Relaxed structures: SnGe3Si2N8

In SnGe3Si2N8, one N atom in 16 (site 7 of 8) was replaced by C, O or S. All runs used one cell of 28 atoms, in which the atoms and the lattice relaxed.

SnGe3Si2N8 (Pm), relaxed in r2SCAN+rVV10:
{"group": "Pm", "cell": {"a": 7.953, "b": 3.065, "c": 8.065, "beta": 119.42}, "sites": [["Ge", "1a", 0.8212, 0, 0.5965], ["Ge", "1b", 0.1871, 0.5, 0.4171], ["Ge", "1b", 0.2376, 0.5, 0.8344], ["N", "1a", 0.0463, 0, 0.3539], ["N", "1a", 0.3118, 0, 0.9851], ["N", "1a", 0.6466, 0, 0.6849], ["N", "1a", 0.6509, 0, 0.3388], ["N", "1b", 0.3297, 0.5, 0.2908], ["N", "1b", 0.3434, 0.5, 0.6759], ["N", "1b", 0.7038, 0.5, 0.994], ["N", "1b", 0.9705, 0.5, 0.6771], ["Si", "1a", 0.4019, 0, 0.2338], ["Si", "1b", 0.5869, 0.5, 0.7537], ["Sn", "1a", 0.7623, 0, 0.164]]}

C substituting for N (site 7 of 8) in SnGe3Si2N8 (Pm), 1 in 16, spin-polarized, relaxed in r2SCAN:
28
Lattice="0 -6.1695 0 -4.0115 0 6.9126 -4.1305 3.0848 -6.981" pbc="T T T"
N -5.284 -1.542 -4.741
C -5.311 1.542 -4.729
Ge -4.373 -3.062 -4.171
Ge -4.373 -0.023 -4.171
N -4.151 -3.066 -2.327
N -4.151 -0.018 -2.327
N -6.888 -3.092 -2.152
N -6.888 0.007 -2.152
N -1.626 -4.627 -2.105
N -1.633 -1.542 -2.09
Ge -2.473 -3.088 -1.6
Ge -2.473 0.003 -1.6
Si -5.469 -3.086 -1.22
Si -5.469 0.001 -1.22
N -5.464 -1.542 -0.327
N -5.457 1.542 -0.323
N -2.57 -3.092 0.253
N -2.57 0.007 0.253
Si -2.663 -1.542 1.13
Si -2.566 -4.627 1.166
Ge -5.776 -1.542 1.496
Ge -5.742 1.542 1.51
N -6.663 -3.084 1.998
N -6.663 -0.001 1.998
N -4.002 -4.627 2.141
N -4.055 -1.542 2.139
Sn -3.736 -4.627 4.128
Sn -3.76 -1.542 4.127

C substituting for N (site 7 of 8) in SnGe3Si2N8 (Pm), 1 in 16, spin-polarized, relaxed in PBEsol:
28
Lattice="0 -6.177 0 -4.0147 0 6.914 -4.1369 3.0885 -6.9842" pbc="T T T"
N -5.309 -1.544 -4.742
C -5.345 1.544 -4.724
Ge -4.4 -3.071 -4.175
Ge -4.4 -0.018 -4.175
N -4.154 -3.067 -2.331
N -4.154 -0.021 -2.331
N -1.623 -4.633 -2.138
N -6.898 -3.095 -2.123
N -1.623 -1.544 -2.12
N -6.898 0.006 -2.123
Ge -2.465 -3.09 -1.622
Ge -2.465 0.002 -1.622
Si -5.46 -3.09 -1.206
Si -5.46 0.001 -1.206
N -5.451 -1.544 -0.315
N -5.444 1.544 -0.31
N -2.573 -3.096 0.238
N -2.573 0.007 0.238
Si -2.672 -1.544 1.119
Si -2.577 -4.633 1.153
Ge -5.794 -1.544 1.511
Ge -5.757 1.544 1.526
N -6.685 -3.089 2
N -6.685 0.001 2
N -4.008 -4.633 2.143
N -4.065 -1.544 2.137
Sn -3.72 -4.633 4.127
Sn -3.737 -1.544 4.12

C substituting for N (site 7 of 8) in SnGe3Si2N8 (Pm), 1 in 16, spin-polarized, relaxed in r2SCAN+rVV10:
28
Lattice="0 -6.1607 0 -3.9997 0 6.8931 -4.1303 3.0804 -6.9682" pbc="T T T"
N -5.286 -1.54 -4.734
C -5.312 1.54 -4.723
Ge -4.376 -3.058 -4.165
Ge -4.376 -0.022 -4.165
N -4.149 -3.062 -2.326
N -4.149 -0.018 -2.326
N -1.628 -4.621 -2.119
N -6.882 -3.088 -2.139
N -1.634 -1.54 -2.103
N -6.882 0.008 -2.139
Ge -2.47 -3.084 -1.609
Ge -2.47 0.004 -1.609
Si -5.46 -3.082 -1.214
Si -5.46 0.002 -1.214
N -5.45 -1.54 -0.324
N -5.442 1.54 -0.319
N -2.563 -3.088 0.242
N -2.563 0.007 0.242
Si -2.658 -1.54 1.118
Si -2.561 -4.621 1.154
Ge -5.767 -1.54 1.496
Ge -5.733 1.54 1.511
N -6.654 -3.08 1.992
N -6.654 0 1.992
N -3.993 -4.621 2.133
N -4.045 -1.54 2.131
Sn -3.72 -4.621 4.116
Sn -3.745 -1.54 4.114

O substituting for N (site 7 of 8) in SnGe3Si2N8 (Pm), 1 in 16, relaxed in r2SCAN:
28
Lattice="0 -6.1639 0 -4.0472 0 6.9306 -4.1307 3.0819 -6.9785" pbc="T T T"
N -5.289 -1.541 -4.728
Ge -4.363 -3.071 -4.17
Ge -4.363 -0.011 -4.17
N -4.16 -3.073 -2.322
N -4.16 -0.009 -2.322
N -1.622 -4.623 -2.088
N -6.916 -3.091 -2.122
N -1.634 -1.541 -2.09
N -6.916 0.009 -2.122
Ge -2.474 -3.085 -1.589
Ge -2.474 0.003 -1.589
Si -5.484 -3.085 -1.214
Si -5.484 0.004 -1.214
N -5.458 -1.541 -0.33
N -5.456 1.541 -0.313
N -2.561 -3.082 0.274
N -2.561 0 0.274
Si -2.699 -1.541 1.131
Si -2.58 -4.623 1.186
Ge -5.793 -1.541 1.494
Ge -5.758 1.541 1.521
N -6.693 -3.086 1.998
N -6.693 0.004 1.998
N -4.016 -4.623 2.161
N -4.072 -1.541 2.152
O -1.388 -1.541 2.245
Sn -3.788 -1.541 4.142
Sn -3.765 -4.623 4.155

O substituting for N (site 7 of 8) in SnGe3Si2N8 (Pm), 1 in 16, relaxed in PBEsol:
28
Lattice="0 -6.1733 0 -4.053 0 6.9315 -4.1372 3.0866 -6.9797" pbc="T T T"
N -5.316 -1.543 -4.728
Ge -4.385 -3.074 -4.174
Ge -4.385 -0.013 -4.174
N -4.168 -3.079 -2.327
N -4.168 -0.008 -2.327
N -1.62 -4.63 -2.119
N -6.93 -3.094 -2.092
N -1.635 -1.543 -2.119
N -6.93 0.008 -2.092
Ge -2.471 -3.091 -1.609
Ge -2.471 0.004 -1.609
Si -5.479 -3.09 -1.198
Si -5.479 0.004 -1.198
N -5.442 -1.543 -0.315
N -5.447 1.543 -0.3
N -2.568 -3.088 0.26
N -2.568 0.001 0.26
Si -2.713 -1.543 1.116
Si -2.595 -4.63 1.173
Ge -5.805 -1.543 1.513
Ge -5.774 1.543 1.537
N -6.716 -3.091 2
N -6.716 0.004 2
N -4.025 -4.63 2.163
N -4.076 -1.543 2.16
O -1.389 -1.543 2.239
Sn -3.778 -1.543 4.15
Sn -3.753 -4.63 4.155

O substituting for N (site 7 of 8) in SnGe3Si2N8 (Pm), 1 in 16, relaxed in r2SCAN+rVV10:
28
Lattice="0 -6.1539 0 -4.0363 0 6.9079 -4.1305 3.0769 -6.962" pbc="T T T"
N -5.29 -1.538 -4.719
Ge -4.366 -3.067 -4.165
Ge -4.366 -0.01 -4.165
N -4.159 -3.069 -2.322
N -4.159 -0.008 -2.322
N -1.624 -4.615 -2.102
N -6.913 -3.086 -2.102
N -1.637 -1.538 -2.104
N -6.913 0.009 -2.102
Ge -2.472 -3.08 -1.598
Ge -2.472 0.003 -1.598
Si -5.474 -3.081 -1.207
Si -5.474 0.004 -1.207
N -5.44 -1.538 -0.326
N -5.439 1.538 -0.309
N -2.554 -3.077 0.264
N -2.554 0 0.264
Si -2.696 -1.538 1.119
Si -2.576 -4.615 1.174
Ge -5.784 -1.538 1.494
Ge -5.748 1.538 1.521
N -6.685 -3.082 1.99
N -6.685 0.005 1.99
N -4.064 -1.538 2.144
N -4.007 -4.615 2.152
O -1.392 -1.538 2.243
Sn -3.75 -4.615 4.143
Sn -3.773 -1.538 4.13

S substituting for N (site 7 of 8) in SnGe3Si2N8 (Pm), 1 in 16, relaxed in r2SCAN:
28
Lattice="0 -6.269 0 -4.2359 0 6.8411 -4.1787 3.1345 -6.804" pbc="T T T"
N -5.442 -1.567 -4.692
Ge -4.394 -3.004 -4.103
Ge -4.394 -0.13 -4.103
N -4.206 -3.128 -2.28
N -4.206 -0.006 -2.28
N -1.618 -1.567 -1.974
N -1.59 -4.702 -1.947
N -6.995 -3.101 -1.907
N -6.995 -0.033 -1.907
Ge -2.489 -3.148 -1.563
Ge -2.489 0.013 -1.563
Si -5.488 -3.169 -1.122
Si -5.488 0.035 -1.122
N -5.526 1.567 -0.246
N -5.243 -1.567 -0.135
N -2.935 -3.171 0.251
N -2.935 0.036 0.251
Si -3.515 -1.567 0.798
Si -2.816 -4.702 1.181
Ge -5.934 1.567 1.588
Ge -6.026 -1.567 1.716
S -1.201 -1.567 1.761
N -6.907 -3.128 2.021
N -6.907 -0.006 2.021
N -4.182 -4.702 2.236
N -4.295 -1.567 2.3
Sn -3.893 -4.702 4.231
Sn -3.873 -1.567 4.304

S substituting for N (site 7 of 8) in SnGe3Si2N8 (Pm), 1 in 16, relaxed in PBEsol:
28
Lattice="0 -6.2815 0 -4.2407 0 6.8337 -4.1781 3.1408 -6.7934" pbc="T T T"
N -5.458 -1.57 -4.689
Ge -4.414 -3.015 -4.102
Ge -4.414 -0.126 -4.102
N -4.213 -3.137 -2.278
N -4.213 -0.004 -2.278
N -1.584 -4.711 -1.97
N -1.618 -1.57 -2.011
N -6.998 -3.105 -1.875
N -6.998 -0.036 -1.875
Ge -2.485 -3.154 -1.584
Ge -2.485 0.014 -1.584
Si -5.478 -3.173 -1.096
Si -5.478 0.033 -1.096
N -5.524 1.57 -0.227
N -5.237 -1.57 -0.115
N -2.938 -3.178 0.237
N -2.938 0.037 0.237
Si -3.513 -1.57 0.794
Si -2.825 -4.711 1.166
Ge -5.948 1.57 1.609
S -1.207 -1.57 1.704
Ge -6.027 -1.57 1.754
N -6.92 -3.135 2.032
N -6.92 -0.005 2.032
N -4.186 -4.711 2.234
N -4.281 -1.57 2.312
Sn -3.881 -4.711 4.226
Sn -3.861 -1.57 4.317

S substituting for N (site 7 of 8) in SnGe3Si2N8 (Pm), 1 in 16, relaxed in r2SCAN+rVV10:
28
Lattice="0 -6.2613 0 -4.2265 0 6.8049 -4.1819 3.1306 -6.7757" pbc="T T T"
N -5.446 -1.565 -4.682
Ge -4.399 -3.002 -4.097
Ge -4.399 -0.129 -4.097
N -4.212 -3.126 -2.278
N -4.212 -0.004 -2.278
N -1.597 -4.696 -1.955
N -1.629 -1.565 -1.986
N -6.994 -3.096 -1.889
N -6.994 -0.035 -1.889
Ge -2.494 -3.145 -1.571
Ge -2.494 0.014 -1.571
Si -5.483 -3.164 -1.112
Si -5.483 0.033 -1.112
N -5.517 1.565 -0.242
N -5.234 -1.565 -0.132
N -2.934 -3.168 0.242
N -2.934 0.037 0.242
Si -3.504 -1.565 0.794
Si -2.815 -4.696 1.168
Ge -5.928 1.565 1.587
Ge -6.012 -1.565 1.719
S -1.185 -1.565 1.712
N -6.898 -3.124 2.011
N -6.898 -0.006 2.011
N -4.176 -4.696 2.226
N -4.28 -1.565 2.297
Sn -3.884 -4.696 4.216
Sn -3.866 -1.565 4.299
